Ag12InAu3 (Fmm2)

Ag12InAu3 was modelled from Ag3In (Pmmn) by replacing 75% of the In by Au in an ordered pattern.

How was it computed?
The geometry is from r2SCAN (our DFT code, 500 eV cutoff) under symmetry constraints. Values from PBEsol (our DFT code) and the machine-learned potential MACE-MPA-0 follow a separate relaxation.

Computing times, on virtual CPUs of a shared AMD EPYC server
Method | k-points | One run
r2SCAN (our DFT code) | 6×6×6 | 3.2 min on 2 CPUs
r2SCAN (VASP) | 6×6×6 | not given
PBEsol (our DFT code) | 6×6×6 | 3.8 min on 1 CPU
HSE06 (our DFT code) | 6×6×6 | 2.1 min on 16 CPUs
MACE-MPA-0 | n/a | under 1 s on 1 CPU
One run is the wall time to compute the 16-atom cell from scratch, at fixed geometry with those k-points, plus any analysis of its bands, orbitals and charges, which differs between methods.

The density of states is a broadened average over interpolated bands, and can be 20% or more from the value at the Fermi level itself.

What does the calculation predict?
Method | Formation energy (eV/atom) | Volume per atom (Å³) | Bulk modulus (GPa) | Density of states within 0.4 eV of E_F (states/eV per atom)
r2SCAN | −0.054 | 17.58 | n/a | 0.26
PBEsol | −0.049 | 16.95 | n/a | 0.27
MACE-MPA-0 | −0.045 | 18.24 | 82 | n/a

It has no band gap in r2SCAN. It has none in HSE06 either.

What is known of its stability?
At 0 K, MACE-MPA-0 finds no imaginary vibration at the zone centre.

Where are the atoms?
data_Ag12InAu3
_symmetry_space_group_name_H-M 'Fmm2'
_symmetry_Int_Tables_number 42
_cell_length_a 9.579
_cell_length_b 11.598
_cell_length_c 10.126
_cell_angle_alpha 90
_cell_angle_beta 90
_cell_angle_gamma 90
loop_
_atom_site_label
_atom_site_fract_x
_atom_site_fract_y
_atom_site_fract_z
Ag1 0.2481 0 0.1673
Ag2 0 0.2488 0.3319
Ag3 0.2488 0.1258 0.4174
Ag4 0 0.3753 0.082
Ag5 0 0.1261 0.0838
Au1 0.25 0.25 0.1659
Au2 0 0 0.334
In1 0 0 0.8348